Relaxed structures: V3Mo

Films of V3Mo with (110) faces were cut to different thicknesses. Each has the bulk's composition, and bare surfaces. Indices refer to the conventional cell of the ordered crystal (Cmcm). On the cubic axes of the simpler crystal in which V and Mo aren't told apart, (110) is of the type {211}. The in-plane lattice was held at the bulk's, and all atoms relaxed.

V3Mo (Cmcm), relaxed in r2SCAN+D3(BJ)-ATM:
{"group": "Cmcm", "cell": {"a": 6.029, "b": 8.443, "c": 4.297}, "sites": [["Mo", "4c", 0, 0.3709, 0.25], ["V", "4c", 0, 0.1183, 0.75], ["V", "8g", 0.2495, 0.3756, 0.75]]}

The (110) surface of V3Mo (Cmcm), 4.9 Å film, relaxed in r2SCAN:
8
Lattice="4.3073 0 0 0 5.2051 0 0 0 16.6536" pbc="T T F"
Mo 1.077 4.503 6.627
V 1.077 1.836 6.716
V 3.23 0.889 7.805
V 3.23 3.501 7.773
V 1.077 2.498 8.849
V 1.077 5.092 8.881
V 3.23 1.551 9.937
Mo 3.23 4.089 10.026

The (110) surface of V3Mo (Cmcm), 4.9 Å film, relaxed in PBEsol:
8
Lattice="4.2815 0 0 0 5.1624 0 0 0 16.6536" pbc="T T F"
Mo 1.07 4.448 6.646
V 1.07 1.823 6.717
V 3.211 0.882 7.803
V 3.211 3.468 7.765
V 1.07 2.477 8.85
V 1.07 5.054 8.889
V 3.211 1.537 9.936
Mo 3.211 4.075 10.007

The (110) surface of V3Mo (Cmcm), 4.9 Å film, relaxed in r2SCAN+D3(BJ)-ATM:
8
Lattice="4.2972 0 0 0 5.1873 0 0 0 16.6536" pbc="T T F"
Mo 1.074 4.486 6.626
V 1.074 1.83 6.715
V 3.223 0.885 7.802
V 3.223 3.487 7.771
V 1.074 2.491 8.851
V 1.074 5.076 8.883
V 3.223 1.546 9.939
Mo 3.223 4.077 10.028

The (110) surface of V3Mo (Cmcm), 9.8 Å film, relaxed in r2SCAN:
16
Lattice="4.3073 0 0 0 5.2051 0 0 0 21.535" pbc="T T F"
Mo 1.077 4.481 6.615
V 1.077 1.833 6.716
V 3.23 0.892 7.712
V 3.23 3.507 7.709
V 1.077 2.565 8.878
V 1.077 5.191 8.887
Mo 3.23 4.279 10.143
V 3.23 1.697 10.181
Mo 1.077 0.802 11.392
V 1.077 3.385 11.355
V 3.23 5.096 12.648
V 3.23 2.516 12.657
V 1.077 1.574 13.826
V 1.077 4.189 13.823
V 3.23 3.248 14.819
Mo 3.23 0.6 14.92

The (110) surface of V3Mo (Cmcm), 9.8 Å film, relaxed in PBEsol:
16
Lattice="4.2815 0 0 0 5.1624 0 0 0 21.535" pbc="T T F"
Mo 1.07 4.422 6.65
V 1.07 1.807 6.735
V 3.211 0.874 7.726
V 3.211 3.463 7.728
V 1.07 2.546 8.904
V 1.07 5.145 8.907
V 3.211 1.682 10.18
Mo 3.211 4.245 10.152
Mo 1.07 0.795 11.384
V 1.07 3.358 11.355
V 3.211 2.494 12.631
V 3.211 5.057 12.628
V 1.07 1.576 13.807
V 1.07 4.165 13.809
V 3.211 3.233 14.8
Mo 3.211 0.618 14.885

The (110) surface of V3Mo (Cmcm), 9.8 Å film, relaxed in r2SCAN+D3(BJ)-ATM:
16
Lattice="4.2972 0 0 0 5.1873 0 0 0 21.535" pbc="T T F"
Mo 1.074 4.465 6.62
V 1.074 1.826 6.722
V 3.223 0.888 7.719
V 3.223 3.492 7.715
V 1.074 2.558 8.887
V 1.074 5.174 8.894
Mo 3.223 4.264 10.146
V 3.223 1.691 10.182
Mo 1.074 0.799 11.389
V 1.074 3.373 11.353
V 3.223 2.506 12.648
V 3.223 5.077 12.641
V 1.074 1.572 13.82
V 1.074 4.176 13.816
V 3.223 3.237 14.813
Mo 3.223 0.599 14.915

The (110) surface of V3Mo (Cmcm), 14.6 Å film, relaxed in r2SCAN:
24
Lattice="4.3073 0 0 0 5.2051 0 0 0 26.4165" pbc="T T F"
Mo 1.077 4.512 6.596
V 1.077 1.853 6.689
V 3.23 0.909 7.705
V 3.23 3.523 7.682
V 1.077 2.59 8.844
V 1.077 0.005 8.873
Mo 3.23 4.296 10.125
V 3.23 1.709 10.154
Mo 1.077 0.85 11.388
V 1.077 3.424 11.356
V 3.23 2.571 12.6
V 3.23 5.13 12.586
V 1.077 1.645 13.83
V 1.077 4.204 13.817
Mo 3.23 0.72 15.028
V 3.23 3.351 15.06
Mo 1.077 2.479 16.292
V 1.077 5.066 16.262
V 3.23 1.565 17.544
V 3.23 4.185 17.572
V 1.077 0.661 18.712
V 1.077 3.252 18.734
V 3.23 4.922 19.728
Mo 3.23 2.263 19.821

The (110) surface of V3Mo (Cmcm), 14.6 Å film, relaxed in PBEsol:
24
Lattice="4.2815 0 0 0 5.1624 0 0 0 26.4165" pbc="T T F"
V 1.07 1.831 6.734
Mo 1.07 4.456 6.651
V 3.211 0.894 7.74
V 3.211 3.484 7.724
V 1.07 0.002 8.914
V 1.07 2.568 8.892
V 3.211 1.696 10.169
Mo 3.211 4.263 10.151
Mo 1.07 0.836 11.4
V 1.07 3.391 11.373
V 3.211 2.54 12.602
V 3.211 5.083 12.599
V 1.07 1.637 13.817
V 1.07 4.18 13.815
Mo 3.211 0.721 15.016
V 3.211 3.329 15.043
V 1.07 5.024 16.247
Mo 1.07 2.456 16.266
V 3.211 1.555 17.503
V 3.211 4.151 17.524
V 1.07 0.663 18.676
V 1.07 3.236 18.692
V 3.211 4.888 19.683
Mo 3.211 2.264 19.765

The (110) surface of V3Mo (Cmcm), 14.6 Å film, relaxed in r2SCAN+D3(BJ)-ATM:
24
Lattice="4.2972 0 0 0 5.1873 0 0 0 26.4165" pbc="T T F"
Mo 1.074 4.496 6.608
V 1.074 1.847 6.703
V 3.223 0.904 7.72
V 3.223 3.509 7.696
V 1.074 0.006 8.887
V 1.074 2.582 8.861
Mo 3.223 4.282 10.134
V 3.223 1.704 10.164
Mo 1.074 0.847 11.394
V 1.074 3.413 11.363
V 3.223 2.561 12.602
V 3.223 5.112 12.589
V 1.074 1.64 13.828
V 1.074 4.19 13.815
Mo 3.223 0.718 15.023
V 3.223 3.339 15.054
Mo 1.074 2.47 16.282
V 1.074 5.048 16.253
V 3.223 1.559 17.529
V 3.223 4.169 17.556
V 1.074 0.66 18.697
V 1.074 3.243 18.72
V 3.223 4.905 19.714
Mo 3.223 2.256 19.809
